Relaxed structures: WMo3N4

A uniaxial stress strained WMo3N4 along [010]. Positive strain is tensile. Indices refer to the conventional cell of the ordered crystal (P2/m). On the hexagonal axes of the simpler crystal in which Mo and W aren't told apart, [010] is of the type <11-20>. The atoms and the rest of the lattice relaxed, so that the only stress is the imposed one.

WMo3N4 (P2/m), unstable to distortion according to a learned potential, relaxed in PBEsol (VASP):
{"group": "P2/m", "cell": {"a": 4.905, "b": 2.835, "c": 5.663, "beta": 90.02}, "sites": [["Mo", "1a", 0, 0, 0], ["Mo", "1c", 0, 0, 0.5], ["Mo", "1e", 0.5, 0.5, 0], ["N", "2m", 0.3355, 0, 0.7489], ["N", "2n", 0.1684, 0.5, 0.2502], ["W", "1h", 0.5, 0.5, 0.5]]}

WMo3N4 (P2/m), -1% uniaxial strain along [010], relaxed in PBEsol (VASP):
{"group": "P2/m", "cell": {"a": 4.918, "b": 2.807, "c": 5.677, "beta": 90.05}, "sites": [["Mo", "1a", 0, 0, 0], ["Mo", "1c", 0, 0, 0.5], ["Mo", "1e", 0.5, 0.5, 0], ["N", "2m", 0.3337, 0, 0.749], ["N", "2n", 0.1701, 0.5, 0.2502], ["W", "1h", 0.5, 0.5, 0.5]]}

WMo3N4 (P2/m), -0.5% uniaxial strain along [010], relaxed in PBEsol (VASP):
{"group": "P2/m", "cell": {"a": 4.911, "b": 2.821, "c": 5.67, "beta": 90.03}, "sites": [["Mo", "1a", 0, 0, 0], ["Mo", "1c", 0, 0, 0.5], ["Mo", "1e", 0.5, 0.5, 0], ["N", "2m", 0.3346, 0, 0.7489], ["N", "2n", 0.1692, 0.5, 0.2502], ["W", "1h", 0.5, 0.5, 0.5]]}

WMo3N4 (P2/m), +0.5% uniaxial strain along [010], relaxed in PBEsol (VASP):
{"group": "P2/m", "cell": {"a": 4.898, "b": 2.85, "c": 5.656, "beta": 90.01}, "sites": [["Mo", "1a", 0, 0, 0], ["Mo", "1c", 0, 0, 0.5], ["Mo", "1e", 0.5, 0.5, 0], ["N", "2m", 0.3363, 0, 0.7488], ["N", "2n", 0.1676, 0.5, 0.2502], ["W", "1h", 0.5, 0.5, 0.5]]}

WMo3N4 (P2/m), +1% uniaxial strain along [010], relaxed in PBEsol (VASP):
{"group": "P2/m", "cell": {"a": 4.892, "b": 2.864, "c": 5.65, "beta": 90.0}, "sites": [["Mo", "1a", 0, 0, 0], ["Mo", "1c", 0, 0, 0.5], ["Mo", "1e", 0.5, 0.5, 0], ["N", "2m", 0.3371, 0, 0.7487], ["N", "2n", 0.1669, 0.5, 0.2502], ["W", "1h", 0.5, 0.5, 0.5]]}

WMo3N4 (P2/m), +1% uniaxial strain along [010], other dimensions held, relaxed in PBEsol (VASP):
{"group": "P2/m", "cell": {"a": 4.905, "b": 2.864, "c": 5.663, "beta": 90.02}, "sites": [["Mo", "1a", 0, 0, 0], ["Mo", "1c", 0, 0, 0.5], ["Mo", "1e", 0.5, 0.5, 0], ["N", "2m", 0.3368, 0, 0.7487], ["N", "2n", 0.1673, 0.5, 0.2503], ["W", "1h", 0.5, 0.5, 0.5]]}
